Relaxed structures: SrRuFeO6

The Fe and Ru atoms of SrRuFeO6 were arranged in different patterns on the sites that they share. All patterns used one cell of 18 atoms with 4 of these sites, and the atoms and the lattice relaxed.

SrRuFeO6 (P-31c), spin-polarized, relaxed in PBEsol (doubtful):
{"group": "P-31c", "cell": {"a": 5.04, "c": 10.451}, "sites": [["Fe", "2c", "1/3", "2/3", 0.25], ["O", "12i", 0.011, 0.389, 0.3484], ["Ru", "2d", "1/3", "2/3", 0.75], ["Sr", "2b", 0, 0, 0]]}

SrRuFeO6 (P-31m), spin-polarized, not the ground state, relaxed in r2SCAN:
{"group": "P-31m", "cell": {"a": 5.068, "c": 10.552}, "sites": [["Fe", "2c", "1/3", "2/3", 0], ["O", "6k", 0, 0.3762, 0.5998], ["O", "6k", 0, 0.3918, 0.0964], ["Ru", "2d", "1/3", "2/3", 0.5], ["Sr", "2e", 0, 0, 0.2379]]}
